Crystal record: TiWCoRu5Al4 (Pmm2)

This crystal was built from TiRu3Al2 (Cmmm; itself made from RuAl by substitution) by making a 1 + 1 superlattice of Ti and W (010) planes ({110} on the underlying cubic axes), then replacing 16.7% of the Ru by Co in an ordered pattern.

How was it computed?
Structure relaxed by r2SCAN in the program VASP. Relaxed separately: PBEsol (VASP) and the machine-learned potential PET-OMat-S.

Computing times, on virtual CPUs of a shared Intel Xeon server
Method | k-points | One run
r2SCAN (VASP) | 11×8×3 | 7.5 min on 16 CPUs
PBEsol (VASP) | 11×8×3 | 2.9 min on 12 CPUs
PET-OMat-S | n/a | under 1 s on 1 CPU
One run is the wall time to compute the 12-atom cell from scratch, at fixed geometry with those k-points, plus any analysis of its bands, orbitals and charges, which differs between methods.

r2SCAN tends to overstate a metal's moments. The spins were started parallel, and another order may lie lower.

Where are the atoms?
data_TiWCoRu5Al4
_symmetry_space_group_name_H-M 'Pmm2'
_symmetry_Int_Tables_number 25
_cell_length_a 3.031
_cell_length_b 4.246
_cell_length_c 12.625
_cell_angle_alpha 90
_cell_angle_beta 90
_cell_angle_gamma 90
loop_
_atom_site_label
_atom_site_fract_x
_atom_site_fract_y
_atom_site_fract_z
Al1 0 0 0.1749
Al2 0 0.5 0.6617
Al3 0 0.5 0.3347
Al4 0 0 0.8303
W1 0 0.5 0.9998
Ti1 0 0 0.4981
Co1 0.5 0 0.3326
Ru1 0.5 0.5 0.8343
Ru2 0.5 0 0.003
Ru3 0.5 0.5 0.4947
Ru4 0.5 0.5 0.1695
Ru5 0.5 0 0.6663

What is known of its stability?
At 0 K, PET-OMat-S finds no imaginary vibration in a supercell of 48 atoms.

What does the calculation predict?
Formation energy (eV/atom): r2SCAN gives −0.649, PBEsol gives −0.584, PET-OMat-S gives −0.580
Spin moment per atom (μB): r2SCAN gives 0.01, PBEsol gives 0.01
Volume per atom (Å³): r2SCAN gives 13.54, PBEsol gives 13.37, PET-OMat-S gives 13.79
Bulk modulus (GPa): PET-OMat-S gives 208

It has no band gap in r2SCAN.